Relaxed structures: VMn2Si

In VMn2Si, every Si atom was replaced by Ge or Sn. Each began in the structure of VMn2Si, and the atoms and the lattice relaxed within its symmetry.

VMn2Si (P4/mmm), spin-polarized, relaxed in TM (VASP):
{"group": "P4/mmm", "cell": {"a": 3.945, "c": 2.873}, "sites": [["Mn", "2e", 0, 0.5, 0.5], ["Si", "1c", 0.5, 0.5, 0], ["V", "1a", 0, 0, 0]]}

VMn2Si (P4/mmm), spin-polarized, relaxed in r2SCAN (VASP) (doubtful):
{"group": "P4/mmm", "cell": {"a": 3.94, "c": 2.895}, "sites": [["Mn", "2e", 0, 0.5, 0.5], ["Si", "1c", 0.5, 0.5, 0], ["V", "1a", 0, 0, 0]]}

VMn2Ge (P4/mmm), spin-polarized, relaxed in TM (VASP):
{"group": "P4/mmm", "cell": {"a": 3.988, "c": 2.948}, "sites": [["Ge", "1c", 0.5, 0.5, 0], ["Mn", "2e", 0, 0.5, 0.5], ["V", "1a", 0, 0, 0]]}

VMn2Sn (P4/mmm), spin-polarized, relaxed in TM (VASP) (doubtful):
{"group": "P4/mmm", "cell": {"a": 4.011, "c": 3.519}, "sites": [["Mn", "2e", 0, 0.5, 0.5], ["Sn", "1c", 0.5, 0.5, 0], ["V", "1a", 0, 0, 0]]}

VMn2Sn (P4/mmm), spin-polarized, relaxed in r2SCAN (VASP) (doubtful):
{"group": "P4/mmm", "cell": {"a": 4.273, "c": 3.583}, "sites": [["Mn", "2e", 0, 0.5, 0.5], ["Sn", "1c", 0.5, 0.5, 0], ["V", "1a", 0, 0, 0]]}

VMn2Ge (P4/mmm), held on the lattice of VMn2Si, spin-polarized, relaxed in PBEsol (VASP):
{"group": "P4/mmm", "cell": {"a": 3.917, "c": 2.87}, "sites": [["Ge", "1c", 0.5, 0.5, 0], ["Mn", "2e", 0, 0.5, 0.5], ["V", "1a", 0, 0, 0]]}

VMn2Ge (P4/mmm), held on the lattice of VMn2Si, spin-polarized, relaxed in TM (VASP):
{"group": "P4/mmm", "cell": {"a": 3.943, "c": 2.873}, "sites": [["Ge", "1c", 0.5, 0.5, 0], ["Mn", "2e", 0, 0.5, 0.5], ["V", "1a", 0, 0, 0]]}

VMn2Ge (P4/mmm), held on the lattice of VMn2Si, spin-polarized, relaxed in r2SCAN (VASP) (doubtful):
{"group": "P4/mmm", "cell": {"a": 3.94, "c": 2.895}, "sites": [["Ge", "1c", 0.5, 0.5, 0], ["Mn", "2e", 0, 0.5, 0.5], ["V", "1a", 0, 0, 0]]}
